Relaxed structures: CrPtTe4

In CrPtTe4, every Cr atom was replaced by V, Mo or W. Each began in the structure of CrPtTe4, and the atoms and the lattice relaxed within its symmetry.

CrPtTe4 (P-3m1), spin-polarized, relaxed in PBEsol (VASP):
{"group": "P-3m1", "cell": {"a": 3.961, "c": 10.869}, "sites": [["Cr", "1a", 0, 0, 0], ["Pt", "1b", 0, 0, 0.5], ["Te", "2d", "1/3", "2/3", 0.1317], ["Te", "2d", "1/3", "2/3", 0.627]]}

WPtTe4 (P-3m1), held on the lattice of CrPtTe4, relaxed in PBEsol (VASP):
{"group": "P-3m1", "cell": {"a": 3.961, "c": 10.87}, "sites": [["Pt", "1b", 0, 0, 0.5], ["Te", "2d", "1/3", "2/3", 0.1433], ["Te", "2d", "1/3", "2/3", 0.6255], ["W", "1a", 0, 0, 0]]}
